Computed properties of Sr4MgCr3O10 (I-4m2)

This crystal was modelled from Sr4MgTi3O10 (Cm) by relaxing it anew from a structure of space group I-4m2, then replacing Ti by Cr.

How was it computed?
VASP relaxed the cell in PBEsol, with PBE PAW potentials (O, Mg, Cr_pv, Sr_sv), a 520 eV cutoff, Gaussian smearing of 0.1 eV. A copy was also relaxed with the machine-learned potential CHGNet 0.3.0.

Computing times, on virtual CPUs of a shared server
Method | k-points | One run
PBEsol (VASP) | 7×7×7 | 4.8 min on 16 CPUs
CHGNet 0.3.0 | n/a | under 1 s on 1 CPU
One run is the wall time to compute the 18-atom cell from scratch, at fixed geometry with those k-points, plus any analysis of its bands, orbitals and charges, which differs between methods.

A machine-learned potential finds that this structure, once disturbed, distorts and gains at least 60 meV per atom. PBEsol often misses the gap of magnetic compounds like this one. The density of states is a broadened average over interpolated bands, and can be 20% or more from the value at the Fermi level itself. The spins were started parallel, and another order may lie lower.

Where are the atoms?
data_Sr4MgCr3O10
_symmetry_space_group_name_H-M 'I-4m2'
_symmetry_Int_Tables_number 119
_cell_length_a 3.761
_cell_length_b 3.761
_cell_length_c 32.001
_cell_angle_alpha 90
_cell_angle_beta 90
_cell_angle_gamma 90
loop_
_atom_site_label
_atom_site_fract_x
_atom_site_fract_y
_atom_site_fract_z
O1 0 0.5 0.1288
O2 0 0 0.2185
O3 0.5 0 0.0001
O4 0 0 0.0618
O5 0.5 0 0.1297
Mg1 0.5 0 0.25
Cr1 0 0 0
Cr2 0 0 0.1196
Sr1 0 0 0.4415
Sr2 0 0 0.3212

What does the calculation predict?
Property | Method and value
Formation energy (eV/atom) | PBEsol gives −2.376
Spin moment per atom (μB) | PBEsol gives 0.44
Volume per atom (Å³) | PBEsol gives 12.57, CHGNet 0.3.0 gives 13.24
Density of states within 0.4 eV of E_F (states/eV per atom) | PBEsol gives 0.33

It has no band gap in PBEsol, and the states at the Fermi level are mainly Cr d.

What is known of its stability?
At 0 K, CHGNet 0.3.0 finds it unstable, with imaginary vibration at the zone centre (down to 62i cm⁻¹).